Relaxed structures: GeO2

Biaxial strain was applied to GeO2 in the (100) plane. Positive strain is tensile. The atoms and the rest of the lattice relaxed, so that the only stress is the imposed one.

GeO2 (P42/mnm), -1% biaxial strain in the (100) plane, relaxed in r2SCAN (VASP):
{"group": "Pnnm", "cell": {"a": 4.37, "b": 4.463, "c": 2.849}, "sites": [["Ge", "2a", 0, 0, 0], ["O", "4g", 0.1993, 0.8106, 0.5]]}

GeO2 (P42/mnm), -1% biaxial strain in the (100) plane, relaxed in PBEsol (Quantum ESPRESSO):
{"group": "Pnnm", "cell": {"a": 4.386, "b": 4.485, "c": 2.857}, "sites": [["Ge", "2a", 0, 0, 0], ["O", "4g", 0.1997, 0.8121, 0.5]]}

GeO2 (P42/mnm), +1% biaxial strain in the (100) plane, relaxed in r2SCAN (VASP):
{"group": "Pnnm", "cell": {"a": 4.368, "b": 4.458, "c": 2.907}, "sites": [["Ge", "2a", 0, 0, 0], ["O", "4g", 0.1979, 0.8098, 0.5]]}

GeO2 (P42/mnm), +1% biaxial strain in the (100) plane, relaxed in PBEsol (Quantum ESPRESSO):
{"group": "Pnnm", "cell": {"a": 4.38, "b": 4.475, "c": 2.915}, "sites": [["Ge", "2a", 0, 0, 0], ["O", "4g", 0.1981, 0.8107, 0.5]]}

GeO2 (P42/mnm), +2% biaxial strain in the (100) plane, relaxed in r2SCAN (VASP):
{"group": "Pnnm", "cell": {"a": 4.323, "b": 4.502, "c": 2.936}, "sites": [["Ge", "2a", 0, 0, 0], ["O", "4g", 0.2007, 0.8125, 0.5]]}

GeO2 (P42/mnm), +2% biaxial strain in the (100) plane, relaxed in PBEsol (Quantum ESPRESSO):
{"group": "Pnnm", "cell": {"a": 4.333, "b": 4.519, "c": 2.943}, "sites": [["Ge", "2a", 0, 0, 0], ["O", "4g", 0.2011, 0.8137, 0.5]]}

GeO2 (P42/mnm), +2% biaxial strain in the (100) plane, other dimensions held, relaxed in r2SCAN (VASP):
{"group": "Pnnm", "cell": {"a": 4.414, "b": 4.502, "c": 2.936}, "sites": [["Ge", "2a", 0, 0, 0], ["O", "4g", 0.1962, 0.8099, 0.5]]}

GeO2 (P42/mnm), +2% biaxial strain in the (100) plane, other dimensions held, relaxed in PBEsol (Quantum ESPRESSO):
{"group": "Pnnm", "cell": {"a": 4.43, "b": 4.519, "c": 2.943}, "sites": [["Ge", "2a", 0, 0, 0], ["O", "4g", 0.1959, 0.8106, 0.5]]}
